Relaxed structures: Fe2Nb2O7

Films of Fe2Nb2O7 with (010) faces were cut to different thicknesses. Each has the bulk's composition, and bare surfaces. Indices refer to the conventional cell of the ordered crystal (C2/m). The in-plane lattice was held at the bulk's, and all atoms relaxed.

Fe2Nb2O7 (C2/m), spin-polarized, relaxed in PBEsol:
{"group": "C2/m", "cell": {"a": 6.538, "b": 8.096, "c": 5.587, "beta": 102.5}, "sites": [["Fe", "4g", 0, 0.3405, 0], ["Nb", "4i", 0.2491, 0, 0.3827], ["O", "2c", 0, 0, 0.5], ["O", "4i", 0.0604, 0.5, 0.2933], ["O", "8j", 0.2122, 0.1893, 0.1989]]}

The (010) surface of Fe2Nb2O7 (C2/m), 4.0 Å film, spin-polarized, relaxed in r2SCAN:
11
Lattice="5.6197 -0.0311 0 -1.4593 6.436 0 0 0 16.0647" pbc="T T F"
O 4.36 1.506 6.577
O -0.2 4.899 6.577
Fe 0 0 6.898
O 1.632 0.554 8.032
Nb 3.261 1.642 8.032
O 2.08 3.202 8.032
Nb 0.899 4.763 8.032
O 2.528 5.85 8.032
Fe 0 0 9.167
O 4.36 1.506 9.488
O -0.2 4.899 9.488

The (010) surface of Fe2Nb2O7 (C2/m), 4.0 Å film, spin-polarized, relaxed in PBEsol:
11
Lattice="5.5869 0.0001 0 -1.4154 6.3834 0 0 0 16.0647" pbc="T T F"
O 4.352 1.508 6.565
O -0.181 4.875 6.565
Fe 0 0 6.897
O 1.624 0.558 8.032
Nb 3.261 1.635 8.032
O 2.086 3.192 8.032
Nb 0.91 4.749 8.032
O 2.547 5.826 8.032
Fe 0 0 9.167
O 4.352 1.508 9.5
O -0.181 4.875 9.5

The (010) surface of Fe2Nb2O7 (C2/m), 8.1 Å film, spin-polarized, relaxed in r2SCAN:
22
Lattice="5.6197 -0.0311 0 -1.4593 6.436 0 0 0 20.1125" pbc="T T F"
O 4.439 1.472 6.534
O -0.279 4.933 6.534
Fe 0 0 6.918
O 2.08 3.202 7.531
Nb 3.175 1.649 7.862
Nb 0.985 4.756 7.862
O 1.62 0.485 8.052
O 2.541 5.92 8.052
Fe 0 0 9.376
O 4.053 1.92 9.428
O 0.108 4.485 9.428
O 0.837 1.267 10.685
Fe -0.73 3.218 10.737
O 3.323 5.138 10.685
O 3.27 2.702 12.06
O 0.89 3.703 12.06
Nb 1.715 1.538 12.25
Nb 2.445 4.867 12.25
O 2.81 -0.016 12.581
Fe -0.73 3.218 13.195
O 0.451 1.715 13.578
O 3.709 4.69 13.578

The (010) surface of Fe2Nb2O7 (C2/m), 8.1 Å film, spin-polarized, relaxed in PBEsol:
22
Lattice="5.5869 0.0001 0 -1.4154 6.3834 0 0 0 20.1125" pbc="T T F"
O 4.396 1.46 6.52
O -0.224 4.924 6.52
Fe 0 0 6.985
O 2.086 3.192 7.566
Nb 3.178 1.641 7.881
Nb 0.994 4.742 7.881
O 1.608 0.486 8.095
O 2.563 5.898 8.095
Fe 0 0 9.364
O 4.084 1.935 9.434
O 0.087 4.448 9.434
O 0.795 1.257 10.679
Fe -0.708 3.192 10.749
O 3.377 5.127 10.679
O 3.271 2.706 12.017
O 0.901 3.677 12.017
Nb 1.701 1.55 12.232
Nb 2.47 4.833 12.232
O 2.793 0 12.547
Fe -0.708 3.192 13.127
O 0.483 1.732 13.593
O 3.688 4.651 13.593

The (010) surface of Fe2Nb2O7 (C2/m), 12.1 Å film, spin-polarized, relaxed in r2SCAN:
33
Lattice="5.6197 -0.0311 0 -1.4593 6.436 0 0 0 24.1604" pbc="T T F"
O 4.471 1.485 6.562
O -0.31 4.92 6.562
Fe 0 0 6.92
O 2.08 3.202 7.439
Nb 3.159 1.661 7.851
Nb 1.002 4.744 7.851
O 1.62 0.473 8.067
O 2.541 5.932 8.067
Fe 0 0 9.359
O 3.932 1.996 9.448
O 0.229 4.409 9.448
O 0.708 1.403 10.595
O 3.452 5.002 10.595
Fe -0.73 3.218 10.791
O 2.81 -0.016 12.08
Nb 1.77 1.58 12.08
O 3.303 2.795 12.08
O 0.857 3.61 12.08
Nb 2.391 4.825 12.08
Fe -0.73 3.218 13.369
O 0.708 1.403 13.565
O 3.452 5.002 13.565
O 3.932 1.996 14.713
O 0.229 4.409 14.713
Fe 0 0 14.801
O 1.62 0.473 16.093
O 2.541 5.932 16.093
Nb 3.159 1.661 16.309
Nb 1.002 4.744 16.309
O 2.08 3.202 16.722
Fe 0 0 17.24
O 4.471 1.485 17.599
O -0.31 4.92 17.599

The (010) surface of Fe2Nb2O7 (C2/m), 12.1 Å film, spin-polarized, relaxed in PBEsol:
33
Lattice="5.5869 0.0001 0 -1.4154 6.3834 0 0 0 24.1604" pbc="T T F"
O 4.428 1.473 6.552
O -0.256 4.911 6.552
Fe 0 0 6.985
O 2.086 3.192 7.463
Nb 3.156 1.653 7.874
Nb 1.016 4.73 7.874
O 1.605 0.471 8.117
O 2.567 5.912 8.117
Fe 0 0 9.354
O 3.941 2.019 9.463
O 0.23 4.365 9.463
O 0.691 1.384 10.592
O 3.481 4.999 10.592
Fe -0.708 3.192 10.792
O 2.793 0 12.08
Nb 1.747 1.586 12.08
O 3.306 2.786 12.08
O 0.865 3.598 12.08
Nb 2.424 4.797 12.08
Fe -0.708 3.192 13.368
O 0.691 1.384 13.569
O 3.481 4.999 13.569
O 3.941 2.019 14.697
O 0.23 4.365 14.697
Fe 0 0 14.806
O 1.605 0.471 16.044
O 2.567 5.912 16.044
Nb 3.156 1.653 16.286
Nb 1.016 4.73 16.286
O 2.086 3.192 16.697
Fe 0 0 17.176
O 4.428 1.473 17.608
O -0.256 4.911 17.608
